Relaxed structures: AgCu2GaS4

One point defect at a time was put into AgCu2GaS4: Cu vacancy; Ga vacancy; Ag-on-Ga antisite. The perfect cell has 32 atoms. Its lattice was held, and the atoms relaxed.

AgCu2GaS4 (Pmn21), relaxed in PBEsol:
{"group": "Pmn2_1", "cell": {"a": 7.516, "b": 6.369, "c": 6.269}, "sites": [["Ag", "2a", 0, 0.1602, 0.0007], ["Cu", "4b", 0.2489, 0.6646, 0.9922], ["Ga", "2a", 0, 0.8271, 0.4902], ["S", "2a", 0, 0.174, 0.3883], ["S", "2a", 0, 0.8055, 0.8558], ["S", "4b", 0.2405, 0.6575, 0.3488]]}

A neutral Cu vacancy in AgCu2GaS4 (Pmn21), 32-atom cell, relaxed in r2SCAN:
31
Lattice="0 6.4093 6.3175 0 -6.4093 6.3175 7.6124 0 6.3175" pbc="T T T"
Ga 0.046 1.137 3.255
S 0.003 -1.102 3.857
S 1.821 2.2 4.131
Ag 0.021 5.378 6.263
Cu 1.913 -4.232 6.379
Ga 3.764 -1.128 6.357
Ag 0.039 -1.039 6.351
Cu 1.896 2.158 6.352
S 3.807 1.103 6.994
S 0.019 -5.158 7.261
S 2.01 -2.189 7.265
S 5.615 -2.157 7.263
S 2.002 4.224 7.279
Ag 3.776 -5.33 9.479
Ag 3.806 0.949 9.48
Cu 1.897 4.24 9.53
Cu 5.695 4.276 9.535
Cu 5.677 -2.1 9.552
S 5.803 -4.191 10.432
S 3.769 -1.308 10.411
S 1.814 2.162 10.42
S 5.795 2.183 10.422
S 3.793 5.169 10.365
Cu 5.736 -4.273 12.695
Ga 3.83 -1.125 12.653
Cu 5.716 2.174 12.69
S 3.818 1.088 13.314
S 5.618 -2.199 13.594
S 7.604 1.271 13.571
Ga 7.588 1.073 15.875
S 7.584 -1.106 16.464

A neutral Cu vacancy in AgCu2GaS4 (Pmn21), 32-atom cell, relaxed in PBEsol:
31
Lattice="0 6.3691 6.2692 0 -6.3691 6.2692 7.5156 0 6.2692" pbc="T T T"
Ga 0.057 1.136 3.235
S 0.001 -1.101 3.855
S 1.826 2.249 4.085
Ag 0.012 5.358 6.207
Cu 1.887 -4.207 6.325
Ga 3.712 -1.118 6.316
Ag 0.044 -1.036 6.307
Cu 1.868 2.149 6.294
S 3.752 1.111 6.967
S 0.017 -5.138 7.188
S 1.964 -2.189 7.243
S 5.572 -2.15 7.213
S 1.946 4.195 7.223
Ag 3.722 -5.304 9.412
Ag 3.761 0.937 9.415
Cu 5.602 -2.088 9.477
Cu 1.871 4.219 9.453
Cu 5.628 4.246 9.457
S 0.014 -1.145 10.074
S 3.686 -1.306 10.299
S 1.815 2.161 10.342
S 5.696 2.176 10.346
S 3.747 5.15 10.271
S 5.71 -4.167 10.35
Ga 3.775 -1.111 12.547
Cu 5.658 -4.249 12.591
Cu 5.644 2.162 12.591
S 3.769 1.096 13.236
S 7.511 1.245 13.445
S 5.567 -2.192 13.488
Ga 7.499 1.043 15.755

A neutral Ga vacancy in AgCu2GaS4 (Pmn21), 32-atom cell, relaxed in r2SCAN:
31
Lattice="0 6.4093 6.3175 0 -6.4093 6.3175 7.6124 0 6.3175" pbc="T T T"
S 0 -1.177 3.809
S 1.022 2.368 4.23
Ag 0 -0.953 6.19
Cu 1.832 2.171 6.333
Cu 1.824 -4.286 6.439
Ga 3.783 -1.131 6.367
Ag 0 5.475 6.371
S 3.768 1.112 6.886
S 0 -5.133 7.291
S 1.961 -2.179 7.279
S 5.612 -2.172 7.265
S 0 1.235 7.344
S 2.001 4.237 7.265
Ag 4.142 -5.641 9.295
Ag 3.47 0.768 9.295
Cu 1.815 -2.148 9.543
Cu 5.747 -2.15 9.526
Cu 1.865 4.26 9.526
Cu 5.797 4.261 9.543
Ga 0 1.223 9.615
S 0 -0.962 10.222
S 3.774 -1.392 10.405
S 3.838 5.018 10.405
S 5.755 -4.19 10.48
S 1.857 2.219 10.48
S 6.59 2.368 10.548
Ga 3.83 -1.131 12.685
Cu 5.78 2.171 12.651
Cu 5.788 -4.286 12.757
S 3.844 1.112 13.203
S 5.651 -2.179 13.597

A neutral Ga vacancy in AgCu2GaS4 (Pmn21), 32-atom cell, relaxed in PBEsol:
31
Lattice="0 6.3691 6.2692 0 -6.3691 6.2692 7.5156 0 6.2692" pbc="T T T"
S 0 -1.125 3.79
S 1.027 2.353 4.182
Ag 0 -0.972 6.155
Ga 3.732 -1.124 6.314
Cu 1.811 2.168 6.274
Ag 0 5.557 6.292
Cu 1.765 -4.295 6.413
S 3.721 1.117 6.848
S 1.912 -2.192 7.221
S 5.59 -2.144 7.19
S 0 1.21 7.248
S 1.926 4.225 7.19
S 0 -5.109 7.432
Ag 4.158 -5.628 9.209
Ag 3.358 0.741 9.209
Cu 5.69 -2.139 9.431
Cu 1.826 4.23 9.431
Cu 1.808 -2.14 9.465
Ga 0 1.207 9.529
Cu 5.708 4.229 9.465
S 0 -0.986 10.148
S 3.741 -1.371 10.295
S 3.775 4.998 10.295
S 5.671 -4.156 10.418
S 1.845 2.213 10.418
S 6.489 2.353 10.451
Cu 5.705 2.168 12.543
Ga 3.784 -1.124 12.584
Cu 5.75 -4.295 12.682
S 3.795 1.117 13.117
S 5.603 -2.192 13.49

A neutral Ag-on-Ga antisite in AgCu2GaS4 (Pmn21), 32-atom cell, relaxed in r2SCAN:
32
Lattice="0 6.4093 6.3175 0 -6.4093 6.3175 7.6124 0 6.3175" pbc="T T T"
Ag 0 1.075 3.177
S 0 -1.251 3.889
S 1.854 2.303 4.2
Cu 1.91 -4.304 6.328
Ag 0 -1.02 6.314
Ag 0 5.379 6.267
Ga 3.804 -1.127 6.39
Cu 1.902 2.181 6.392
S 3.792 1.081 7.015
S 0 -5.141 7.077
S 2.003 -2.217 7.259
S 5.629 -2.154 7.295
S 0 1.275 7.256
S 1.984 4.256 7.295
Ag 3.706 -5.336 9.494
Cu 1.953 -2.13 9.522
Ga 0 1.097 9.528
Ag 3.906 1.073 9.494
Cu 5.659 4.279 9.522
Cu 5.714 -2.178 9.558
Cu 1.899 4.231 9.558
S 0 -1.109 10.128
S 5.784 -4.258 10.401
S 3.826 -1.241 10.409
S 1.829 2.151 10.401
S 3.786 5.168 10.409
S 5.758 2.303 10.517
Cu 5.702 -4.304 12.646
Ga 3.809 -1.127 12.707
Cu 5.71 2.181 12.709
S 3.821 1.081 13.332
S 5.609 -2.217 13.576

A neutral Ag-on-Ga antisite in AgCu2GaS4 (Pmn21), 32-atom cell, relaxed in PBEsol:
32
Lattice="0 6.3691 6.2692 0 -6.3691 6.2692 7.5156 0 6.2692" pbc="T T T"
Ag 0 1.07 3.156
S 0 -1.224 3.881
S 1.841 2.277 4.155
Ag 0 5.349 6.219
Cu 1.885 -4.272 6.278
Ga 3.757 -1.111 6.34
Ag 0 -1.023 6.277
Cu 1.88 2.165 6.339
S 0 -5.128 7.034
S 3.747 1.093 6.985
S 1.957 -2.212 7.206
S 5.582 -2.15 7.239
S 0 1.247 7.172
S 1.934 4.219 7.239
Ag 3.674 -5.311 9.425
Cu 1.925 -2.119 9.444
Ga 0 1.085 9.449
Ag 3.842 1.058 9.425
Cu 5.59 4.25 9.444
Cu 5.643 -2.158 9.477
Cu 1.873 4.211 9.477
S 0 -1.118 10.072
S 5.691 -4.217 10.325
S 3.777 -1.221 10.311
S 1.825 2.152 10.325
S 3.738 5.148 10.311
S 5.674 2.277 10.424
Cu 5.631 -4.272 12.548
Ga 3.759 -1.111 12.609
Cu 5.636 2.165 12.609
S 3.769 1.093 13.254
S 5.559 -2.212 13.476
